Relaxed structures: NiS2F2

In NiS2F2, every Ni atom was replaced by Pd or Pt. Each began in the structure of NiS2F2, and the atoms and the lattice relaxed within its symmetry.

NiS2F2 (C2/m), spin-polarized, unstable to distortion according to a learned potential, relaxed in rev-vdW-DF2 (VASP):
{"group": "C2/m", "cell": {"a": 6.711, "b": 3.025, "c": 7.603, "beta": 94.05}, "sites": [["F", "4i", 0.1525, 0.5, 0.1162], ["Ni", "2a", 0, 0, 0], ["S", "4i", 0.11, 0.5, 0.5845]]}

PtS2F2 (C2/m), unstable to distortion according to a learned potential, relaxed in rev-vdW-DF2 (VASP):
{"group": "C2/m", "cell": {"a": 7.2, "b": 3.154, "c": 8.807, "beta": 107.59}, "sites": [["F", "4i", 0.0503, 0.5, 0.1536], ["Pt", "2a", 0, 0, 0], ["S", "4i", 0.1286, 0.5, 0.571]]}

PtS2F2 (C2/m), held on the lattice of NiS2F2, relaxed in r2SCAN+rVV10 (VASP):
{"group": "C2/m", "cell": {"a": 6.512, "b": 3.019, "c": 7.753, "beta": 93.58}, "sites": [["F", "4i", 0.1154, 0.5, 0.1493], ["Pt", "2a", 0, 0, 0], ["S", "4i", 0.1157, 0.5, 0.5781]]}

PtS2F2 (C2/m), held on the lattice of NiS2F2, relaxed in rev-vdW-DF2 (VASP):
{"group": "C2/m", "cell": {"a": 6.71, "b": 3.025, "c": 7.603, "beta": 94.05}, "sites": [["F", "4i", 0.1262, 0.5, 0.1477], ["Pt", "2a", 0, 0, 0], ["S", "4i", 0.1147, 0.5, 0.5796]]}
